Tetragonal MgGeSe2 from first principles

MgGeSe2 was built from SnGeO2 (Cmc21; itself made from SnO by substitution) by replacing O by Se, then replacing Sn by Pb, then replacing Pb by Mg.

How was it computed?
Structure relaxed by rVV10 in our DFT code. Also run on that structure: r2SCAN+rVV10 (our DFT code).

Computing times, on virtual CPUs of a shared Intel Xeon (Granite Rapids) server
Method | k-points | One run
rVV10 (our DFT code) | 8×8×10 | 81 s on 1 CPU
r2SCAN+rVV10 (our DFT code) | 8×8×10 | 76 s on 1 CPU
HSEsol (our DFT code) | 4×4×5 | 2.2 min on 1 CPU
One run is the wall time to compute the 4-atom cell from scratch, at fixed geometry with those k-points, plus any analysis of its bands, orbitals and charges, which differs between methods.

A machine-learned potential finds that this structure, once disturbed, distorts and gains at least 290 meV per atom. The geometry comes from the rVV10 functional, which tends to make lattice constants too large, by up to about 3%.

What does the calculation predict?
Method | Band gap (eV) | Formation energy (eV/atom) | Volume per atom (Å³)
rVV10 | 0.00 | −0.428 | 26.28
r2SCAN+rVV10 | 0.18 | n/a | n/a

It has no band gap in rVV10. Local-orbital PBE in the program CP2K has no result, as it failed a test of convergence.

Where are the atoms?
The crystal is tetragonal (P4mm). Its primitive cell in POSCAR format:
MgGeSe2
1.0
3.596 -3.596 0
3.596 3.596 0
0 0 4.0639
Se Ge Mg
2 1 1
Direct
0 0.5 0.5377
0.5 0 0.5377
0 0 0.2458
0.5 0.5 0.6788

Mg has 4 Se at 2.61 Å; Ge has 4 Se at 2.81 Å.